Fe2Co2Pd4AsP3 (Fmm2)

This crystal was derived from FeCoPd2P2 (P-4m2) by replacing 25% of the P by As in an ordered pattern.

Method
r2SCAN: meta-GGA DFT (our DFT code), gave the structure
HSE06: hybrid DFT (our DFT code), relaxed for itself
PBEsol: plane-wave DFT (our DFT code), relaxed for itself

Computing times, on virtual CPUs of a shared AMD EPYC server
Method | k-points | One run
r2SCAN (our DFT code) | 7×7×7 | 2.9 min on 1 CPU
PBEsol (our DFT code) | 7×7×7 | 2 min on 1 CPU
OFR2 (VASP) | 7×7×7 | not given
r2SCAN (our DFT code, second run) | 7×7×7 | 2.2 min on 1 CPU
HSE06 (our DFT code) | 7×7×7 | 4 min on 12 CPUs
One run is the wall time to compute the 12-atom cell from scratch, at fixed geometry with those k-points, plus any analysis of its bands, orbitals and charges, which differs between methods.

The properties listed below are for a state with no moment on Co or Fe. The formation energy's elemental references include orthorhombic P. HSE06 tends to make a metal's bands too wide and its moments too large, so a GGA is often nearer to measurement. The density of states is a broadened average over interpolated bands, and can be 20% or more from the value at the Fermi level itself.

Structure
data_Fe2Co2Pd4AsP3
_symmetry_space_group_name_H-M 'Fmm2'
_symmetry_Int_Tables_number 42
_cell_length_a 7.245
_cell_length_b 7.287
_cell_length_c 11.689
_cell_angle_alpha 90
_cell_angle_beta 90
_cell_angle_gamma 90
loop_
_atom_site_label
_atom_site_fract_x
_atom_site_fract_y
_atom_site_fract_z
As1 0 0 0.3622
P1 0 0 0.8544
P2 0.25 0.25 0.1431
Fe1 0 0.2531 0.247
Co1 0.2528 0 0.2457
Pd1 0 0 0.5662
Pd2 0 0 0.0538
Pd3 0.25 0.25 0.4459

Properties
Property | r2SCAN | HSE06 | PBEsol
Formation energy (eV/atom) | −0.401 | −0.289 | −0.575
Volume per atom (Å³) | 12.86 | 12.59 | 12.57
Bulk modulus (GPa) | 183 | n/a | 203
Density of states within 0.4 eV of E_F (states/eV per atom) | 0.59 | 0.35 | 0.68
Shear modulus (GPa) | 58 | n/a | 62
Debye temperature from elasticity (K) | 366 | n/a | 378

It has no band gap in r2SCAN, and the states at the Fermi level are mainly Fe d, Co d and Pd d. It has none in HSE06 either.

Stability
At 0 K, PBEsol finds no imaginary vibration at the zone centre. Its r2SCAN energy of mixing from FeCoPd2P2 and FeCoPd2As2 in the P-4m2 structure is +15 meV/atom.